Relaxed structures: Ta2MoCrN4

In Ta2MoCrN4, every Ta atom was replaced by V, Nb or Ru. Each began in the structure of Ta2MoCrN4, and the atoms and the lattice relaxed within its symmetry.

Ta2MoCrN4 (P-6m2), relaxed in PBEsol:
{"group": "P-6m2", "cell": {"a": 2.83, "c": 11.236}, "sites": [["Cr", "1b", 0, 0, 0.5], ["Mo", "1a", 0, 0, 0], ["N", "2h", "1/3", "2/3", 0.1227], ["N", "2i", "2/3", "1/3", 0.3889], ["Ta", "2g", 0, 0, 0.2578]]}

Ta2MoCrN4 (P-6m2), relaxed in HSE06:
{"group": "P-6m2", "cell": {"a": 2.828, "c": 11.229}, "sites": [["Cr", "1b", 0, 0, 0.5], ["Mo", "1a", 0, 0, 0], ["N", "2h", "1/3", "2/3", 0.1216], ["N", "2i", "2/3", "1/3", 0.3902], ["Ta", "2g", 0, 0, 0.2582]]}

V2MoCrN4 (P-6m2), relaxed in PBEsol:
{"group": "P-6m2", "cell": {"a": 2.745, "c": 10.598}, "sites": [["Cr", "1b", 0, 0, 0.5], ["Mo", "1a", 0, 0, 0], ["N", "2h", "1/3", "2/3", 0.1321], ["N", "2i", "2/3", "1/3", 0.3812], ["V", "2g", 0, 0, 0.2582]]}

V2MoCrN4 (P-6m2), relaxed in HSE06:
{"group": "P-6m2", "cell": {"a": 2.739, "c": 10.58}, "sites": [["Cr", "1b", 0, 0, 0.5], ["Mo", "1a", 0, 0, 0], ["N", "2h", "1/3", "2/3", 0.1312], ["N", "2i", "2/3", "1/3", 0.3825], ["V", "2g", 0, 0, 0.2586]]}

Nb2MoCrN4 (P-6m2), relaxed in PBEsol:
{"group": "P-6m2", "cell": {"a": 2.828, "c": 11.218}, "sites": [["Cr", "1b", 0, 0, 0.5], ["Mo", "1a", 0, 0, 0], ["N", "2h", "1/3", "2/3", 0.1207], ["N", "2i", "2/3", "1/3", 0.3903], ["Nb", "2g", 0, 0, 0.2578]]}

Nb2MoCrN4 (P-6m2), relaxed in HSE06:
{"group": "P-6m2", "cell": {"a": 2.822, "c": 11.22}, "sites": [["Cr", "1b", 0, 0, 0.5], ["Mo", "1a", 0, 0, 0], ["N", "2h", "1/3", "2/3", 0.1196], ["N", "2i", "2/3", "1/3", 0.3918], ["Nb", "2g", 0, 0, 0.2581]]}

Ru2MoCrN4 (P-6m2), relaxed in PBEsol:
{"group": "P-6m2", "cell": {"a": 2.788, "c": 10.947}, "sites": [["Cr", "1b", 0, 0, 0.5], ["Mo", "1a", 0, 0, 0], ["N", "2h", "1/3", "2/3", 0.1202], ["N", "2i", "2/3", "1/3", 0.3876], ["Ru", "2g", 0, 0, 0.2616]]}

Ru2MoCrN4 (P-6m2), relaxed in HSE06:
{"group": "P-6m2", "cell": {"a": 2.796, "c": 10.844}, "sites": [["Cr", "1b", 0, 0, 0.5], ["Mo", "1a", 0, 0, 0], ["N", "2h", "1/3", "2/3", 0.1199], ["N", "2i", "2/3", "1/3", 0.3873], ["Ru", "2g", 0, 0, 0.2627]]}

V2MoCrN4 (P-6m2), held on the lattice of Ta2MoCrN4, relaxed in r2SCAN:
{"group": "P-6m2", "cell": {"a": 2.843, "c": 11.305}, "sites": [["Cr", "1b", 0, 0, 0.5], ["Mo", "1a", 0, 0, 0], ["N", "2h", "1/3", "2/3", 0.127], ["N", "2i", "2/3", "1/3", 0.3802], ["V", "2g", 0, 0, 0.2592]]}

V2MoCrN4 (P-6m2), held on the lattice of Ta2MoCrN4, relaxed in PBEsol:
{"group": "P-6m2", "cell": {"a": 2.83, "c": 11.236}, "sites": [["Cr", "1b", 0, 0, 0.5], ["Mo", "1a", 0, 0, 0], ["N", "2h", "1/3", "2/3", 0.1277], ["N", "2i", "2/3", "1/3", 0.3803], ["V", "2g", 0, 0, 0.2587]]}

V2MoCrN4 (P-6m2), held on the lattice of Ta2MoCrN4, relaxed in HSE06:
{"group": "P-6m2", "cell": {"a": 2.828, "c": 11.23}, "sites": [["Cr", "1b", 0, 0, 0.5], ["Mo", "1a", 0, 0, 0], ["N", "2h", "1/3", "2/3", 0.1252], ["N", "2i", "2/3", "1/3", 0.3832], ["V", "2g", 0, 0, 0.2596]]}
